Orthorhombic TaWMoSi6 from first principles

The starting structure is that of WSi2 (I4/mmm), with 1/3 of the W replaced by Ta and 1/3 of the W replaced by Mo in one ordered arrangement.

How was it computed?
VASP relaxed the cell in r2SCAN, with PBE PAW potentials (Si, Mo_sv, Ta_pv, W_sv), a 450 eV cutoff, Gaussian smearing of 0.1 eV. A copy was also relaxed with PBEsol (GPAW) and the machine-learned potential PET-MAD-S 1.6.

Computing times, on virtual CPUs of a shared Intel Xeon server
Method | k-points | One run
r2SCAN (VASP) | 8×8×8 | not given
r2SCAN (GPAW) | 8×8×8 | 6.8 min on 8 CPUs
PBEsol (GPAW) | 8×8×8 | 3.9 min on 4 CPUs
PET-MAD-S 1.6 | n/a | under 1 s on 1 CPU
One run is the wall time to compute the 9-atom cell from scratch, at fixed geometry with those k-points, plus any analysis of its bands, orbitals and charges, which differs between methods.

The density of states is a broadened average over interpolated bands, and can be 20% or more from the value at the Fermi level itself.

Where are the atoms?
data_TaWMoSi6
_symmetry_space_group_name_H-M 'Fmm2'
_symmetry_Int_Tables_number 42
_cell_length_a 4.571
_cell_length_b 7.912
_cell_length_c 13.704
_cell_angle_alpha 90
_cell_angle_beta 90
_cell_angle_gamma 90
loop_
_atom_site_label
_atom_site_fract_x
_atom_site_fract_y
_atom_site_fract_z
Si1 0 0.3338 0.0003
Si2 0 0.3341 0.3322
Si3 0 0.1656 0.1675
Mo1 0 0 0.6677
Ta1 0 0 0
W1 0 0 0.3324

What is known of its stability?
At 0 K, PET-MAD-S 1.6 finds no imaginary vibration in a supercell of 72 atoms.

What does the calculation predict?
Method | Formation energy (eV/atom) | Volume per atom (Å³) | Bulk modulus (GPa) | Density of states at E_F (states/eV per atom)
r2SCAN | −0.366 | 13.77 | n/a | 0.26
PBEsol | −0.504 | 13.72 | n/a | 0.27
PET-MAD-S 1.6 | −0.369 | 13.62 | 179 | n/a

It has no band gap in r2SCAN, and the states at the Fermi level are mainly Mo d, Ta d and W d.